Relaxed structures: ScCr2Te4

Films of ScCr2Te4 were cut with (001), (010) or (110) faces. Each has the bulk's composition, and bare surfaces. Indices refer to the conventional cell of the ordered crystal (C2/m). The in-plane lattice was held at the bulk's, and all atoms relaxed.

ScCr2Te4 (C2/m), spin-polarized, relaxed in r2SCAN:
{"group": "C2/m", "cell": {"a": 14.842, "b": 4.026, "c": 7.119, "beta": 118.32}, "sites": [["Cr", "4i", 0.243, 0.5, 0.7249], ["Sc", "2a", 0, 0, 0], ["Te", "4i", 0.1289, 0, 0.4595], ["Te", "4i", 0.1355, 0.5, 0.9697]]}

The (001) surface of ScCr2Te4 (C2/m), 12.2 Å film, spin-polarized, relaxed in r2SCAN:
14
Lattice="4.0258 0 0 -2.0129 7.4215 0 0 0 24.8084" pbc="T T F"
Te 2.013 3.37 6.439
Cr 2.013 1.182 7.877
Sc 2.013 4.014 9.133
Te 0 6.132 9.065
Te 0 1.908 9.635
Cr 2.013 6.872 11.007
Te 2.013 4.364 12.117
Te 2.013 0.18 12.692
Cr 0 5.093 13.801
Te 0 2.635 15.174
Sc 2.013 0.53 15.675
Te 2.013 5.833 15.744
Cr 2.013 3.361 16.931
Te 2.013 1.174 18.369

The (010) surface of ScCr2Te4 (C2/m), 9.9 Å film, spin-polarized, relaxed in r2SCAN:
35
Lattice="13.0654 -0.0304 0 -0.0249 7.1201 0 0 0 20.8824" pbc="T T F"
Te 8.436 1.608 6.091
Te 4.604 5.482 6.091
Te 1.817 1.051 6.428
Te 11.223 6.039 6.428
Cr 3.139 3.337 6.824
Sc 6.52 3.545 6.775
Cr 9.902 3.752 6.824
Sc 0 0 8.311
Cr 9.745 0.317 8.296
Cr 3.296 6.773 8.296
Te 4.885 2.061 8.507
Te 11.496 2.448 8.48
Te 1.545 4.642 8.48
Te 8.156 5.028 8.507
Te 1.874 0.957 10.441
Te 8.365 1.379 10.441
Cr 3.112 3.461 10.441
Sc 6.52 3.545 10.441
Cr 9.928 3.629 10.441
Te 4.675 5.711 10.441
Te 11.166 6.133 10.441
Te 4.885 2.061 12.375
Te 11.496 2.448 12.402
Te 1.545 4.642 12.402
Te 8.156 5.028 12.375
Sc 0 0 12.572
Cr 9.745 0.317 12.586
Cr 3.296 6.773 12.586
Cr 3.139 3.337 14.058
Sc 6.52 3.545 14.108
Cr 9.902 3.752 14.058
Te 1.817 1.051 14.455
Te 11.223 6.039 14.455
Te 8.436 1.608 14.791
Te 4.604 5.482 14.791

The (010) surface of ScCr2Te4 (C2/m), 9.9 Å film, spin-polarized, relaxed in PBEsol:
35
Lattice="12.7076 0.0001 0 -0.0079 6.9757 0 0 0 20.8824" pbc="T T F"
Te 8.23 1.51 6.213
Te 4.47 5.466 6.213
Te 1.762 1.098 6.486
Te 10.937 5.878 6.486
Sc 6.35 3.488 6.831
Cr 3.109 3.308 6.914
Cr 9.591 3.668 6.914
Cr 9.531 0.311 8.342
Cr 3.169 6.664 8.342
Sc 0 0 8.357
Te 4.742 1.989 8.553
Te 11.208 2.465 8.554
Te 1.492 4.511 8.554
Te 7.957 4.987 8.553
Te 1.813 0.969 10.441
Te 8.162 1.336 10.441
Cr 3.087 3.375 10.441
Sc 6.35 3.488 10.441
Cr 9.612 3.601 10.441
Te 4.538 5.64 10.441
Te 10.887 6.006 10.441
Te 4.742 1.989 12.33
Te 11.208 2.465 12.329
Te 1.492 4.511 12.329
Te 7.957 4.987 12.33
Sc 0 0 12.525
Cr 9.531 0.311 12.541
Cr 3.169 6.664 12.541
Cr 3.109 3.308 13.968
Cr 9.591 3.668 13.968
Sc 6.35 3.488 14.051
Te 1.762 1.098 14.396
Te 10.937 5.878 14.396
Te 8.23 1.51 14.67
Te 4.47 5.466 14.67

The (110) surface of ScCr2Te4 (C2/m), 11.3 Å film, spin-polarized, relaxed in r2SCAN:
21
Lattice="7.1201 0.016 0 -3.5374 6.8277 0 0 0 23.2694" pbc="T T F"
Te -2.373 5.878 6.41
Te 2.126 3.117 6.899
Cr -0.047 4.69 7.118
Sc 0.274 1.257 7.895
Te 1.312 6.645 8.286
Cr 3.418 4.887 8.63
Te -1.261 3.451 9.211
Te 1.201 0.092 10.293
Cr 0.155 5.649 10.598
Te 2.338 4.046 11.04
Sc 0.005 2.399 11.635
Te 4.793 0.769 12.229
Cr 3.438 5.993 12.671
Te -1.19 4.706 12.976
Te 1.271 1.347 14.058
Cr 0.175 6.756 14.639
Te 2.282 4.997 14.983
Sc -0.263 3.542 15.374
Cr 0.058 0.109 16.152
Te 5.005 1.698 16.37
Te -1.154 5.748 16.859

The (110) surface of ScCr2Te4 (C2/m), 11.3 Å film, spin-polarized, relaxed in PBEsol:
21
Lattice="6.9757 0 0 -3.4807 6.6524 0 0 0 23.2694" pbc="T T F"
Te -2.28 5.7 6.508
Te 2.159 3.024 7.017
Cr -0.026 4.495 7.216
Sc 0.236 1.227 7.946
Te 1.239 6.462 8.375
Cr 3.362 4.784 8.706
Te -1.281 3.363 9.267
Te 1.196 0.069 10.311
Cr 0.125 5.453 10.628
Te 2.319 3.935 11.065
Sc 0 2.335 11.635
Te 4.657 0.735 12.204
Cr 3.37 5.87 12.642
Te -1.196 4.601 12.959
Te 1.281 1.307 14.003
Cr 0.133 6.538 14.564
Te 2.256 4.861 14.894
Sc -0.236 3.443 15.324
Cr 0.026 0.175 16.054
Te 4.817 1.646 16.253
Te -1.2 5.622 16.761
